SrCaMg2Ag4 (Pmm2)

This crystal was modelled from SrCaAg6 (Pmm2) by replacing 33.3% of the Ag by Mg in an ordered pattern.

How was it computed?
The geometry is from r2SCAN (VASP, 450 eV cutoff) under symmetry constraints. Single-point runs followed with the hybrid HSE06 (VASP). Values from PBEsol (VASP) and the machine-learned potential PET-OMat-S follow a separate relaxation.

Computing times, on virtual CPUs of a shared Intel Xeon server
Method | k-points | One run
r2SCAN (VASP) | 8×6×7 | not given
r2SCAN (GPAW) | 8×6×7 | 6.3 min on 8 CPUs
PBEsol (VASP) | 8×6×7 | not given
MS1 (VASP) | 8×6×7 | not given
LAK (VASP) | 8×6×7 | not given
HSE06 (VASP) | 6×6×6 | not given
PET-OMat-S | n/a | under 1 s on 1 CPU
One run is the wall time to compute the 8-atom cell from scratch, at fixed geometry with those k-points, plus any analysis of its bands, orbitals and charges, which differs between methods. HSE06 (VASP) takes its exact exchange from every second k-point along each axis.

HSE06 tends to make a metal's bands too wide and its moments too large, so a GGA is often nearer to measurement. The density of states is a broadened average over interpolated bands, and can be 20% or more from the value at the Fermi level itself.

Where are the atoms?
{"space_group": "Pmm2 (No. 25)", "abc_angstrom": [4.753, 7.129, 5.772], "angles": [90, 90, 90], "sites": [["Ca", "1d", 0.5, 0.5, 0.3016], ["Sr", "1a", 0, 0, 0.9875], ["Mg", "1b", 0, 0.5, 0.8404], ["Mg", "1c", 0.5, 0, 0.4717], ["Ag", "2g", 0, 0.2168, 0.4946], ["Ag", "2h", 0.5, 0.2987, 0.7875]]}

What does the calculation predict?
Method | Formation energy (eV/atom) | Volume per atom (Å³) | Bulk modulus (GPa) | Density of states within 0.4 eV of E_F (states/eV per atom)
r2SCAN | −0.220 | 24.45 | n/a | 0.45
HSE06 | n/a | n/a | n/a | 0.40
PBEsol | −0.228 | 23.48 | n/a | 0.47
PET-OMat-S | −0.260 | 24.96 | 29 | n/a

It has no band gap in r2SCAN. It has none in HSE06 either.

What is known of its stability?
At 0 K, PET-OMat-S finds no imaginary vibration in a supercell of 64 atoms.